Relaxed structures: PtBi2

Films of PtBi2 with (001) faces were cut to different thicknesses. Each has the bulk's composition, and bare surfaces. The in-plane lattice was held at the bulk's, and all atoms relaxed.

The (001) surface of PtBi2 (Pa-3), 6.7 Å film, relaxed in PBEsol:
12
Lattice="6.7218 0 0 0 6.7218 0 0 0 18.112" pbc="T T F"
Bi 5.743 2.371 6.661
Bi 4.34 5.732 6.661
Pt 6.614 0.043 7.673
Pt 3.468 3.404 7.673
Bi 2.43 0.947 8.009
Bi 0.931 4.307 8.009
Bi 5.791 0.947 10.103
Bi 4.292 4.307 10.103
Pt 3.253 0.043 10.439
Pt 0.108 3.404 10.439
Bi 2.382 2.371 11.451
Bi 0.979 5.732 11.451

The (001) surface of PtBi2 (Pa-3), 10.1 Å film, relaxed in PBEsol:
18
Lattice="6.7218 0 0 0 6.7218 0 0 0 21.4735" pbc="T T F"
Bi 5.683 1.508 6.642
Bi 4.4 4.869 6.642
Pt 3.495 2.592 7.901
Pt 6.588 5.953 7.901
Bi 2.465 0.081 8.083
Bi 0.896 3.442 8.083
Bi 5.76 0.952 9.909
Bi 4.323 4.313 9.909
Pt 3.361 0 10.737
Pt 0 3.361 10.737
Bi 2.399 2.409 11.564
Bi 0.962 5.77 11.564
Bi 5.826 3.28 13.39
Bi 4.257 6.641 13.39
Pt 0.134 0.769 13.572
Pt 3.227 4.13 13.572
Bi 2.322 1.853 14.831
Bi 1.039 5.214 14.831

The (001) surface of PtBi2 (Pa-3), 13.4 Å film, relaxed in PBEsol:
24
Lattice="6.7218 0 0 0 6.7218 0 0 0 24.835" pbc="T T F"
Bi 5.687 1.888 6.658
Bi 4.396 5.249 6.658
Pt 3.53 2.981 7.976
Pt 6.553 6.342 7.976
Bi 2.428 0.489 8.113
Bi 0.933 3.85 8.113
Bi 5.625 1.432 9.886
Bi 4.458 4.793 9.886
Pt 3.254 0.366 10.777
Pt 0.107 3.727 10.777
Bi 2.602 2.925 11.528
Bi 0.759 6.286 11.528
Bi 5.963 2.925 13.307
Bi 4.12 6.286 13.307
Pt 6.615 0.366 14.058
Pt 3.468 3.727 14.058
Bi 2.264 1.432 14.949
Bi 1.097 4.793 14.949
Bi 5.789 0.489 16.722
Bi 4.294 3.85 16.722
Pt 0.169 2.981 16.859
Pt 3.192 6.342 16.859
Bi 2.326 1.888 18.177
Bi 1.035 5.249 18.177
